Relaxed structures: Ca3Cu4Ga4

Films of Ca3Cu4Ga4 were cut with (001) or (100) faces. Each has the bulk's composition, and bare surfaces. The in-plane lattice was held at the bulk's, and all atoms relaxed.

Ca3Cu4Ga4 (I-43m), relaxed in PBEsol:
{"group": "I-43m", "cell": {"a": 7.429}, "sites": [["Ca", "6b", 0, 0, 0.5], ["Cu", "8c", 0.1219, 0.1219, 0.8781], ["Ga", "8c", 0.1982, 0.1982, 0.1982]]}

Ca3Cu4Ga4 (I-43m), relaxed in r2SCAN+D4:
{"group": "I-43m", "cell": {"a": 7.442}, "sites": [["Ca", "6b", 0, 0, 0.5], ["Cu", "8c", 0.1226, 0.1226, 0.8774], ["Ga", "8c", 0.1978, 0.1978, 0.1978]]}

The (001) surface of Ca3Cu4Ga4 (I-43m), 11.1 Å film, relaxed in r2SCAN:
33
Lattice="7.473 0 0 0 7.473 0 0 0 23.3235" pbc="T T F"
Ga 5.195 2.278 6.572
Ga 2.278 5.195 6.572
Cu 2.867 2.867 7.126
Cu 4.606 4.606 7.126
Ca 0 0 7.6
Ca 3.736 0 7.92
Ca 0 3.736 7.92
Cu 4.643 2.83 9.014
Cu 2.83 4.643 9.014
Ga 2.235 2.235 9.358
Ga 5.238 5.238 9.358
Ga 6.086 1.387 10.092
Ga 1.387 6.086 10.092
Cu 0.931 0.931 10.77
Cu 6.542 6.542 10.77
Ca 3.736 0 11.662
Ca 0 3.736 11.662
Ca 3.736 3.736 11.662
Cu 6.542 0.931 12.553
Cu 0.931 6.542 12.553
Ga 1.387 1.387 13.232
Ga 6.086 6.086 13.232
Ga 5.238 2.235 13.965
Ga 2.235 5.238 13.965
Cu 2.83 2.83 14.309
Cu 4.643 4.643 14.309
Ca 3.736 0 15.404
Ca 0 3.736 15.404
Ca 0 0 15.723
Cu 4.606 2.867 16.198
Cu 2.867 4.606 16.198
Ga 2.278 2.278 16.752
Ga 5.195 5.195 16.752

The (001) surface of Ca3Cu4Ga4 (I-43m), 11.1 Å film, relaxed in PBEsol:
33
Lattice="7.4288 0 0 0 7.4288 0 0 0 23.3235" pbc="T T F"
Ga 5.167 2.262 6.585
Ga 2.262 5.167 6.585
Cu 2.837 2.837 7.135
Cu 4.591 4.591 7.135
Ca 0 0 7.618
Ca 3.714 0 7.956
Ca 0 3.714 7.956
Cu 4.607 2.822 9.015
Cu 2.822 4.607 9.015
Ga 2.219 2.219 9.381
Ga 5.21 5.21 9.381
Ga 6.05 1.379 10.081
Ga 1.379 6.05 10.081
Cu 0.924 0.924 10.788
Cu 6.505 6.505 10.788
Ca 3.714 0 11.662
Ca 0 3.714 11.662
Ca 3.714 3.714 11.662
Cu 6.505 0.924 12.535
Cu 0.924 6.505 12.535
Ga 1.379 1.379 13.242
Ga 6.05 6.05 13.242
Ga 5.21 2.219 13.942
Ga 2.219 5.21 13.942
Cu 2.822 2.822 14.308
Cu 4.607 4.607 14.308
Ca 3.714 0 15.367
Ca 0 3.714 15.367
Ca 0 0 15.705
Cu 4.591 2.837 16.188
Cu 2.837 4.591 16.188
Ga 2.262 2.262 16.738
Ga 5.167 5.167 16.738

The (001) surface of Ca3Cu4Ga4 (I-43m), 11.1 Å film, relaxed in r2SCAN+D4:
33
Lattice="7.4416 0 0 0 7.4416 0 0 0 23.3235" pbc="T T F"
Ga 5.178 2.264 6.579
Ga 2.264 5.178 6.579
Cu 2.85 2.85 7.133
Cu 4.591 4.591 7.133
Ca 0 0 7.602
Ca 3.721 0 7.934
Ca 0 3.721 7.934
Cu 4.623 2.818 9.02
Cu 2.818 4.623 9.02
Ga 2.225 2.225 9.368
Ga 5.216 5.216 9.368
Ga 6.061 1.381 10.095
Ga 1.381 6.061 10.095
Cu 0.929 0.929 10.776
Cu 6.513 6.513 10.776
Ca 3.721 0 11.662
Ca 0 3.721 11.662
Ca 3.721 3.721 11.662
Cu 6.513 0.929 12.548
Cu 0.929 6.513 12.548
Ga 1.381 1.381 13.229
Ga 6.061 6.061 13.229
Ga 5.216 2.225 13.956
Ga 2.225 5.216 13.956
Cu 2.818 2.818 14.304
Cu 4.623 4.623 14.304
Ca 3.721 0 15.39
Ca 0 3.721 15.39
Ca 0 0 15.721
Cu 4.591 2.85 16.191
Cu 2.85 4.591 16.191
Ga 2.264 2.264 16.745
Ga 5.178 5.178 16.745

The (100) surface of Ca3Cu4Ga4 (I-43m), 11.2 Å film, relaxed in r2SCAN:
33
Lattice="7.473 0 0 0 7.473 0 0 0 23.3998" pbc="T T F"
Ga 5.195 2.278 6.61
Ga 2.278 5.195 6.61
Cu 2.867 2.866 7.164
Cu 4.606 4.607 7.164
Ca 0 0 7.639
Ca 3.736 0 7.958
Ca 0 3.736 7.958
Cu 4.643 2.83 9.052
Cu 2.83 4.643 9.052
Ga 2.235 2.235 9.397
Ga 5.238 5.238 9.397
Ga 6.086 1.387 10.13
Ga 1.387 6.086 10.13
Cu 0.931 0.931 10.809
Cu 6.542 6.542 10.809
Ca 3.736 0 11.7
Ca 0 3.736 11.7
Ca 3.736 3.736 11.7
Cu 6.542 0.931 12.591
Cu 0.931 6.542 12.591
Ga 1.387 1.387 13.27
Ga 6.086 6.086 13.27
Ga 5.238 2.235 14.003
Ga 2.235 5.238 14.003
Cu 2.83 2.83 14.348
Cu 4.643 4.643 14.348
Ca 3.736 0 15.442
Ca 0 3.736 15.442
Ca 0 0 15.761
Cu 4.606 2.866 16.236
Cu 2.867 4.607 16.236
Ga 2.278 2.278 16.79
Ga 5.195 5.195 16.79

The (100) surface of Ca3Cu4Ga4 (I-43m), 11.2 Å film, relaxed in PBEsol:
33
Lattice="7.4288 0 0 0 7.4295 0 0 0 23.3998" pbc="T T F"
Ga 5.167 2.262 6.623
Ga 2.262 5.167 6.623
Cu 2.838 2.838 7.173
Cu 4.591 4.592 7.173
Ca 0 0 7.657
Ca 3.714 0 7.993
Ca 0 3.715 7.994
Cu 4.607 2.822 9.053
Cu 2.821 4.608 9.053
Ga 2.219 2.219 9.419
Ga 5.21 5.211 9.419
Ga 6.049 1.379 10.119
Ga 1.379 6.05 10.119
Cu 0.924 0.924 10.826
Cu 6.505 6.505 10.826
Ca 3.714 0 11.7
Ca 0 3.715 11.7
Ca 3.714 3.715 11.7
Cu 6.505 0.924 12.574
Cu 0.924 6.505 12.574
Ga 1.379 1.379 13.28
Ga 6.049 6.05 13.28
Ga 5.21 2.219 13.981
Ga 2.219 5.211 13.981
Cu 2.821 2.822 14.347
Cu 4.607 4.608 14.347
Ca 3.714 0 15.407
Ca 0 3.715 15.406
Ca 0 0 15.743
Cu 4.591 2.838 16.227
Cu 2.838 4.592 16.227
Ga 2.262 2.262 16.777
Ga 5.167 5.167 16.777

The (100) surface of Ca3Cu4Ga4 (I-43m), 11.2 Å film, relaxed in r2SCAN+D4:
33
Lattice="7.4416 0 0 0 7.4416 0 0 0 23.3998" pbc="T T F"
Ga 5.178 2.264 6.617
Ga 2.264 5.178 6.617
Cu 2.85 2.85 7.171
Cu 4.591 4.591 7.171
Ca 0 0 7.641
Ca 3.721 0 7.972
Ca 0 3.721 7.972
Cu 4.623 2.818 9.058
Cu 2.818 4.623 9.058
Ga 2.225 2.225 9.406
Ga 5.216 5.216 9.406
Ga 6.061 1.381 10.133
Ga 1.381 6.061 10.133
Cu 0.929 0.929 10.814
Cu 6.513 6.513 10.814
Ca 3.721 0 11.7
Ca 0 3.721 11.7
Ca 3.721 3.721 11.7
Cu 6.513 0.929 12.586
Cu 0.929 6.513 12.586
Ga 1.381 1.381 13.267
Ga 6.061 6.061 13.267
Ga 5.216 2.225 13.994
Ga 2.225 5.216 13.994
Cu 2.818 2.818 14.342
Cu 4.623 4.623 14.342
Ca 3.721 0 15.428
Ca 0 3.721 15.428
Ca 0 0 15.759
Cu 4.591 2.85 16.229
Cu 2.85 4.591 16.229
Ga 2.264 2.264 16.783
Ga 5.178 5.178 16.783
